Crystal record: MgZrCl3 (Cmcm)

The starting structure is that of ZrCoH3 (Cmcm), with H replaced by Cl and Co replaced by Mg.

We optimised the atoms and lattice with plane-wave PBE in VASP, keeping the symmetry.

Computing times, on virtual CPUs of a shared server
Method | k-points | One run
PBE (VASP) | 7×7×5 | 3.2 min on 2 CPUs
One run is the wall time to compute the 10-atom cell from scratch, at fixed geometry with those k-points, plus any analysis of its bands, orbitals and charges, which differs between methods.

A machine-learned potential finds that this structure, once disturbed, distorts and gains at least 296 meV per atom. The density of states is a broadened average over interpolated bands, and can be 20% or more from the value at the Fermi level itself. A review of the runs doubts the density of states, volume per atom and formation energy, as a missing or small moment may come from starting with too little spin, or none.

The crystal is orthorhombic (Cmcm). Its primitive cell in JSON:
{"lattice_angstrom": [[2.4525, -6.7446, 0.0], [2.4525, 6.7446, 0.0], [0.0, 0.0, 6.3973]], "species": ["Mg", "Mg", "Cl", "Cl", "Cl", "Cl", "Cl", "Cl", "Zr", "Zr"], "fractional": [[0.033, 0.967, 0.75], [0.967, 0.033, 0.25], [0.5567, 0.4433, 0.75], [0.1849, 0.8151, 0.493], [0.1849, 0.8151, 0.007], [0.8151, 0.1849, 0.993], [0.8151, 0.1849, 0.507], [0.4433, 0.5567, 0.25], [0.6589, 0.3411, 0.25], [0.3411, 0.6589, 0.75]]}

Formation energy (eV/atom): PBE gives −0.857
Volume per atom (Å³): PBE gives 21.16
Density of states at E_F (states/eV per atom): PBE gives 0.89

It has no band gap in PBE, and the states at the Fermi level are mainly Zr d. Local-orbital PBEsol in the program SIESTA disagrees on the formation energy, giving −1.196 eV/atom. The machine-learned potential MACE-MPA-0 has no result, as its cell changes shape by over a third as it relaxes.